Relaxed structures: Tl3AsS3

In Tl3AsS3, every S atom was replaced by O or Se. Each began in the structure of Tl3AsS3, and the atoms and the lattice relaxed within its symmetry.

Tl3AsS3 (R3m), relaxed in rSCAN (VASP):
{"group": "R3m", "cell": {"a": 9.697, "c": 7.115}, "sites": [["As", "3a", 0, 0, 0.5589], ["S", "9b", 0.2122, 0.4244, 0.3633], ["Tl", "9b", 0.2025, 0.4051, 0.7921]]}

Tl3AsO3 (R3m), unstable to distortion according to a learned potential, relaxed in PBEsol (VASP):
{"group": "R3m", "cell": {"a": 8.641, "c": 6.487}, "sites": [["As", "3a", 0, 0, 0.581], ["O", "9b", 0.2134, 0.1067, 0.7108], ["Tl", "9b", 0.2005, 0.401, 0.7706]]}

Tl3AsO3 (R3m), unstable to distortion according to a learned potential, relaxed in rSCAN (VASP):
{"group": "R3m", "cell": {"a": 8.806, "c": 6.571}, "sites": [["As", "3a", 0, 0, 0.5867], ["O", "9b", 0.2075, 0.1037, 0.7135], ["Tl", "9b", 0.1988, 0.3975, 0.7659]]}

Tl3AsO3 (R3m), unstable to distortion according to a learned potential, relaxed in PBE (CP2K):
{"group": "R3m", "cell": {"a": 9.065, "c": 6.775}, "sites": [["As", "3a", 0, 0, 0.5945], ["O", "9b", 0.2072, 0.1036, 0.7167], ["Tl", "9b", 0.1983, 0.3966, 0.7601]]}

Tl3AsSe3 (R3m), relaxed in rSCAN (VASP):
{"group": "R3m", "cell": {"a": 10.073, "c": 7.204}, "sites": [["As", "3a", 0, 0, 0.5484], ["Se", "9b", 0.2092, 0.4184, 0.3596], ["Tl", "9b", 0.2019, 0.4038, 0.7993]]}

Tl3AsSe3 (R3m), held on the lattice of Tl3AsS3, relaxed in r2SCAN (VASP):
{"group": "R3m", "cell": {"a": 9.701, "c": 7.109}, "sites": [["As", "3a", 0, 0, 0.5432], ["Se", "9b", 0.206, 0.412, 0.36], ["Tl", "9b", 0.2073, 0.4145, 0.8006]]}

Tl3AsSe3 (R3m), held on the lattice of Tl3AsS3, relaxed in PBEsol (VASP):
{"group": "R3m", "cell": {"a": 9.443, "c": 6.971}, "sites": [["As", "3a", 0, 0, 0.5359], ["Se", "9b", 0.2026, 0.4053, 0.3614], ["Tl", "9b", 0.2092, 0.4185, 0.8016]]}

Tl3AsSe3 (R3m), held on the lattice of Tl3AsS3, relaxed in rSCAN (VASP):
{"group": "R3m", "cell": {"a": 9.697, "c": 7.115}, "sites": [["As", "3a", 0, 0, 0.5435], ["Se", "9b", 0.2059, 0.4118, 0.3603], ["Tl", "9b", 0.2073, 0.4145, 0.8002]]}

Tl3AsSe3 (R3m), held on the lattice of Tl3AsS3, relaxed in PBE (CP2K):
{"group": "R3m", "cell": {"a": 9.875, "c": 7.27}, "sites": [["As", "3a", 0, 0, 0.5463], ["Se", "9b", 0.2057, 0.4115, 0.3619], ["Tl", "9b", 0.2059, 0.4118, 0.7977]]}
